Relaxed structures: Ti2RuC

In Ti2RuC, every Ti atom was replaced by Zr, Nb or Hf. Each began in the structure of Ti2RuC, and the atoms and the lattice relaxed within its symmetry.

Hf2RuC (P63/mmc), relaxed in r2SCAN:
{"group": "P6_3/mmc", "cell": {"a": 3.21, "c": 13.54}, "sites": [["C", "2a", 0, 0, 0], ["Hf", "4f", "1/3", "2/3", 0.0988], ["Ru", "2d", "1/3", "2/3", 0.75]]}

Hf2RuC (P63/mmc), held on the lattice of Ti2RuC, relaxed in PBEsol:
{"group": "P6_3/mmc", "cell": {"a": 2.957, "c": 12.998}, "sites": [["C", "2a", 0, 0, 0], ["Hf", "4f", "1/3", "2/3", 0.0993], ["Ru", "2d", "1/3", "2/3", 0.75]]}
